Crystal record: BaSrB2F10 (Imm2)

This crystal was modelled from BaBF5 (Amm2) by replacing 50% of the Ba by Sr in an ordered pattern.

Method
HSE06: hybrid DFT (VASP), gave the structure
G0W0@HSE06: many-body GW (VASP), at the HSE06 geometry
r2SCAN: meta-GGA DFT (VASP), relaxed for itself

Computing times, on virtual CPUs of a shared Intel Xeon server
Method | k-points | One run
HSE06 (VASP) | 3×3×3 | 6.8 min on 16 CPUs
r2SCAN (VASP) | 6×6×6 | 4.9 min on 8 CPUs
v2-sregTM (VASP) | 6×6×6 | 5.2 min on 4 CPUs
G0W0@HSE06 (VASP) | 2×2×2 | 16 min on 16 CPUs
evGW@r2SCAN (VASP) | 2×2×2 | 10 min on 16 CPUs
G0W0+BSE (VASP) | 4×4×4 | 14 min on 16 CPUs
One run is the wall time to compute the 14-atom cell from scratch, at fixed geometry with those k-points, plus any analysis of its bands, orbitals and charges, which differs between methods. Semilocal runs correct the energies, forces and stresses of HSE06 (VASP) for a coarse k-mesh, and a single run's time leaves them out. The time of a method with +BSE in its name includes its semilocal bands and screening, but not the run whose gap it borrows.

A machine-learned potential finds that this structure, once disturbed, distorts and gains at least 13 meV per atom. The G0W0@HSE06 gap is rough, as its basis and k-mesh aren't fully converged. The HSE06 k-mesh is coarse, which can put its gap about 0.05 eV off.

Structure
data_BaSrB2F10
_symmetry_space_group_name_H-M 'Imm2'
_symmetry_Int_Tables_number 44
_cell_length_a 4.792
_cell_length_b 10.422
_cell_length_c 7.517
_cell_angle_alpha 90
_cell_angle_beta 90
_cell_angle_gamma 90
loop_
_atom_site_label
_atom_site_fract_x
_atom_site_fract_y
_atom_site_fract_z
B1 0 0.2529 0.4078
F1 0 0 0.6824
F2 0.5 0 0.1451
F3 0 0.1359 0.3113
F4 0 0.3602 0.2977
F5 0.2599 0.2442 0.0112
Sr1 0 0 0.0073
Ba1 0.5 0 0.4973

Properties
Property | HSE06 | G0W0@HSE06 | r2SCAN
Band gap (eV) | 9.12 | 11.30 | 7.92
Formation energy (eV/atom) | −3.493 | n/a | −3.605
Volume per atom (Å³) | 13.41 | n/a | 12.94
Harmonic-mean electron mass (m_e) | 0.548 | n/a | 0.565

In HSE06 the gap is nearly direct in this ordered cell; the conduction edge is mainly F s and Sr s. evGW@r2SCAN tends to overestimate gaps. The self-consistent evGW@r2SCAN in the program VASP gives a band gap of 12.08 eV. GLLB-SC in the program GPAW has no result, as it didn't converge within the allowed steps. Excitons were added by the Bethe-Salpeter equation (G0W0+BSE, in VASP), on PBEsol bands moved rigidly to the gap of G0W0@HSE06. A supercell's folded zone can make an indirect gap and its exciton count as direct. In tests, such excitons' binding energies lay up to 35% above those of published calculations. The ions are held still. In a polar crystal their screening weakens the real binding, at times severalfold if it is well under 1 eV. The equation's k-mesh and limited bands can put its refractive index 5% off, or 10% near the absorption edge. Too narrow a borrowed gap puts the excitons too low by as much, and an index too high. In G0W0+BSE, the lowest direct exciton's binding energy is 1.71 eV, the lowest bright exciton's energy is 9.62 eV and the mean refractive index at 589 nm is 1.43. The binding energy counts from the smallest direct gap, and that exciton is bright.

Stability
At 0 K, the machine-learned potential PET-MAD-S 1.6 finds it unstable, with imaginary vibration at the zone centre (down to 82i cm⁻¹).